Relaxed structures: AgCNS

A uniaxial stress strained AgCNS along [1-100]. Positive strain is tensile. The atoms and the rest of the lattice relaxed, so that the only stress is the imposed one.

AgCNS (R3m), relaxed in r2SCAN+SOC (our DFT code):
{"group": "R3m", "cell": {"a": 4.247, "c": 17.422}, "sites": [["Ag", "3a", 0, 0, 0.0035], ["C", "3a", 0, 0, 0.8108], ["N", "3a", 0, 0, 0.8776], ["S", "3a", 0, 0, 0.7158]]}

AgCNS (R3m), +0.5% uniaxial strain along [1-100], relaxed in r2SCAN (our DFT code):
{"group": "Cm", "cell": {"a": 7.397, "b": 4.234, "c": 6.303, "beta": 112.89}, "sites": [["Ag", "2a", 0.4968, 0.5, 0.9891], ["C", "2a", 0.1892, 0, 0.5677], ["N", "2a", 0.123, 0, 0.3673], ["S", "2a", 0.2833, 0, 0.8528]]}

AgCNS (R3m), +0.5% uniaxial strain along [1-100], relaxed in PBEsol (our DFT code):
{"group": "Cm", "cell": {"a": 7.261, "b": 4.157, "c": 6.236, "beta": 112.7}, "sites": [["Ag", "2a", 0.4976, 0.5, 0.9913], ["C", "2a", 0.1889, 0, 0.5669], ["N", "2a", 0.1215, 0, 0.3635], ["S", "2a", 0.2843, 0, 0.8552]]}

AgCNS (R3m), +0.5% uniaxial strain along [1-100], relaxed in LDA (VASP):
{"group": "Cm", "cell": {"a": 7.068, "b": 4.046, "c": 6.185, "beta": 112.29}, "sites": [["Ag", "2a", 0.4996, 0.5, 0.9967], ["C", "2a", 0.1884, 0, 0.5657], ["N", "2a", 0.1208, 0, 0.3615], ["S", "2a", 0.2835, 0, 0.853]]}

AgCNS (R3m), +0.5% uniaxial strain along [1-100], relaxed in r2SCAN+SOC (our DFT code):
{"group": "Cm", "cell": {"a": 7.392, "b": 4.231, "c": 6.302, "beta": 112.89}, "sites": [["Ag", "2a", 0.497, 0.5, 0.9892], ["C", "2a", 0.1891, 0, 0.5676], ["N", "2a", 0.1228, 0, 0.3673], ["S", "2a", 0.2834, 0, 0.8528]]}

AgCNS (R3m), +1% uniaxial strain along [1-100], relaxed in r2SCAN (our DFT code):
{"group": "Cm", "cell": {"a": 7.434, "b": 4.217, "c": 6.301, "beta": 112.9}, "sites": [["Ag", "2a", 0.4975, 0.5, 0.9889], ["C", "2a", 0.189, 0, 0.5677], ["N", "2a", 0.1233, 0, 0.3673], ["S", "2a", 0.2825, 0, 0.853]]}

AgCNS (R3m), +1% uniaxial strain along [1-100], relaxed in PBEsol (our DFT code):
{"group": "Cm", "cell": {"a": 7.297, "b": 4.142, "c": 6.234, "beta": 112.69}, "sites": [["Ag", "2a", 0.4981, 0.5, 0.9911], ["C", "2a", 0.1888, 0, 0.567], ["N", "2a", 0.1219, 0, 0.3635], ["S", "2a", 0.2835, 0, 0.8554]]}

AgCNS (R3m), +1% uniaxial strain along [1-100], relaxed in LDA (VASP):
{"group": "Cm", "cell": {"a": 7.103, "b": 4.03, "c": 6.183, "beta": 112.29}, "sites": [["Ag", "2a", 0, 0, 0.9965], ["C", "2a", 0.1883, 0, 0.5657], ["N", "2a", 0.1213, 0, 0.3615], ["S", "2a", 0.2827, 0, 0.8532]]}

AgCNS (R3m), +1% uniaxial strain along [1-100], relaxed in r2SCAN+SOC (our DFT code):
{"group": "Cm", "cell": {"a": 7.429, "b": 4.214, "c": 6.3, "beta": 112.9}, "sites": [["Ag", "2a", 0.4976, 0.5, 0.989], ["C", "2a", 0.189, 0, 0.5677], ["N", "2a", 0.1232, 0, 0.3673], ["S", "2a", 0.2826, 0, 0.8529]]}

AgCNS (R3m), +1.5% uniaxial strain along [1-100], relaxed in r2SCAN (our DFT code):
{"group": "Cm", "cell": {"a": 7.471, "b": 4.2, "c": 6.3, "beta": 112.91}, "sites": [["Ag", "2a", 0.498, 0.5, 0.9887], ["C", "2a", 0.1889, 0, 0.5678], ["N", "2a", 0.1236, 0, 0.3673], ["S", "2a", 0.2817, 0, 0.8531]]}

AgCNS (R3m), +1.5% uniaxial strain along [1-100], relaxed in PBEsol (our DFT code):
{"group": "Cm", "cell": {"a": 7.333, "b": 4.127, "c": 6.232, "beta": 112.69}, "sites": [["Ag", "2a", 0.4985, 0.5, 0.9908], ["C", "2a", 0.1887, 0, 0.567], ["N", "2a", 0.1223, 0, 0.3635], ["S", "2a", 0.2828, 0, 0.8556]]}

AgCNS (R3m), +1.5% uniaxial strain along [1-100], relaxed in LDA (VASP):
{"group": "Cm", "cell": {"a": 7.138, "b": 4.014, "c": 6.182, "beta": 112.3}, "sites": [["Ag", "2a", 0.0006, 0, 0.9963], ["C", "2a", 0.1882, 0, 0.5658], ["N", "2a", 0.1216, 0, 0.3615], ["S", "2a", 0.2819, 0, 0.8534]]}

AgCNS (R3m), +1.5% uniaxial strain along [1-100], relaxed in r2SCAN+SOC (our DFT code):
{"group": "Cm", "cell": {"a": 7.466, "b": 4.198, "c": 6.299, "beta": 112.91}, "sites": [["Ag", "2a", 0.4982, 0.5, 0.9888], ["C", "2a", 0.1888, 0, 0.5677], ["N", "2a", 0.1235, 0, 0.3672], ["S", "2a", 0.2818, 0, 0.8531]]}

AgCNS (R3m), +1.5% uniaxial strain along [1-100], other dimensions held, relaxed in r2SCAN (our DFT code):
{"group": "Cm", "cell": {"a": 7.471, "b": 4.25, "c": 6.319, "beta": 113.21}, "sites": [["Ag", "2a", 0.4976, 0.5, 0.9881], ["C", "2a", 0.1889, 0, 0.568], ["N", "2a", 0.123, 0, 0.3676], ["S", "2a", 0.2828, 0, 0.8532]]}

AgCNS (R3m), +1.5% uniaxial strain along [1-100], other dimensions held, relaxed in PBEsol (our DFT code):
{"group": "Cm", "cell": {"a": 7.334, "b": 4.171, "c": 6.253, "beta": 113.01}, "sites": [["Ag", "2a", 0.4982, 0.5, 0.9904], ["C", "2a", 0.1887, 0, 0.5671], ["N", "2a", 0.1219, 0, 0.3637], ["S", "2a", 0.2836, 0, 0.8556]]}

AgCNS (R3m), +1.5% uniaxial strain along [1-100], other dimensions held, relaxed in LDA (VASP):
{"group": "Cm", "cell": {"a": 7.139, "b": 4.061, "c": 6.199, "beta": 112.57}, "sites": [["Ag", "2a", 0.4998, 0.5, 0.9957], ["C", "2a", 0.1883, 0, 0.5659], ["N", "2a", 0.1213, 0, 0.3618], ["S", "2a", 0.2829, 0, 0.8536]]}

AgCNS (R3m), +1.5% uniaxial strain along [1-100], other dimensions held, relaxed in r2SCAN+SOC (our DFT code):
{"group": "Cm", "cell": {"a": 7.466, "b": 4.247, "c": 6.318, "beta": 113.2}, "sites": [["Ag", "2a", 0.4977, 0.5, 0.9882], ["C", "2a", 0.1888, 0, 0.5679], ["N", "2a", 0.123, 0, 0.3675], ["S", "2a", 0.2828, 0, 0.8532]]}
